Sb3Ga2P3As2 (R3m)

Sb3Ga2P3As2 was modelled from In3Ga2P3As2 (R3m; itself made from InP by substitution) by replacing In by Sb.

Structure relaxed by PBEsol in the program VASP. Relaxed separately: the machine-learned potential PET-OMat-S.

Computing times, on virtual CPUs of a shared server
Method | k-points | One run
PBEsol (VASP) | 9×9×9 | 4.7 min on 2 CPUs
r2SCAN (VASP) | 9×9×9 | 30 min on 2 CPUs
PET-OMat-S | n/a | under 1 s on 1 CPU
One run is the wall time to compute the 10-atom cell from scratch, at fixed geometry with those k-points, plus any analysis of its bands, orbitals and charges, which differs between methods.

The cell's proportions changed by 30% as it relaxed. A machine-learned potential finds that this structure, once disturbed, distorts and gains at least 79 meV per atom. The density of states is a broadened average over interpolated bands, and can be 20% or more from the value at the Fermi level itself. The formation energy's elemental references include orthorhombic P.

Method | Formation energy (eV/atom) | Volume per atom (Å³) | Density of states at E_F (states/eV per atom)
PBEsol | 0.090 | 26.63 | 0.24
PET-OMat-S | 0.032 | 29.28 | n/a

It has no band gap in PBEsol, and the states at the Fermi level are mainly P p, As p and Sb p.

At 0 K, PET-OMat-S finds a vibration that is very soft or unstable. In PBEsol it is unstable against its elements.

The crystal is trigonal, R3m (No. 160, hexagonal axes), with a = 3.862 Å, c = 61.842 Å. Its sites are P 3a (0, 0, 0.0551), 3a (0, 0, 0.4387), 3a (0, 0, 0.6443); Ga 3a (0, 0, 0.3988), 3a (0, 0, 0.6053); As 3a (0, 0, 0.8488), 3a (0, 0, 0.2584); Sb 3a (0, 0, 0.0000), 3a (0, 0, 0.7940), 3a (0, 0, 0.2066).